Crystal record: GeTa3C3Sn (Amm2)

This crystal was derived from GeSi3C3Sn (Amm2; itself made from SiC by substitution) by replacing Si by Ta.

Method
Our DFT code relaxed the cell in r2SCAN, with our DFT code's soft PAW datasets, plane waves to 500 eV, Gaussian smearing of 0.1 eV. A copy was also relaxed with the hybrid HSE06 (our DFT code) and PBEsol (our DFT code).

Computing times, on virtual CPUs of a shared AMD EPYC server
Method | k-points | One run
r2SCAN (our DFT code) | 12×7×7 | 2.1 min on 1 CPU
PBEsol (our DFT code) | 12×7×7 | 71 s on 1 CPU
SCAN (VASP) | 12×7×7 | not given
HSE06 (our DFT code) | 10×6×6 | 73 s on 6 CPUs
One run is the wall time to compute the 8-atom cell from scratch, at fixed geometry with those k-points, plus any analysis of its bands, orbitals and charges, which differs between methods.

The formation energy's elemental references include diamond-cubic C. HSE06 tends to make a metal's bands too wide and its moments too large, so a GGA is often nearer to measurement. The density of states is a broadened average over interpolated bands, and can be 20% or more from the value at the Fermi level itself.

Properties
Formation energy (eV/atom): r2SCAN gives 0.280, HSE06 gives 0.353, PBEsol gives 0.393
Volume per atom (Å³): r2SCAN gives 16.84, HSE06 gives 16.74, PBEsol gives 16.57
Bulk modulus (GPa): PBEsol gives 136
Density of states at E_F (states/eV per atom): r2SCAN gives 0.36, HSE06 gives 0.29, PBEsol gives 0.39
Shear modulus (GPa): PBEsol gives 29
Debye temperature from elasticity (K): PBEsol gives 229

It has no band gap in r2SCAN. It has none in HSE06 either.

Stability
At 0 K, r2SCAN finds no imaginary vibration at the zone centre. In r2SCAN it is unstable against its elements.

Structure
The crystal is orthorhombic (Amm2). Its primitive cell in extended XYZ format, in Å:
8
Lattice="3.4592 0 0 0 3.7104 5.2479 0 -3.7104 5.2479" pbc="T T T"
C 1.73 -1.812 2.587
C 1.73 1.812 2.587
C 0 0 5.266
Ta 0 -1.503 6.759
Ta 0 1.503 6.759
Ta 1.73 0 8.718
Ge 0 0 0.16
Sn 1.73 0 3.9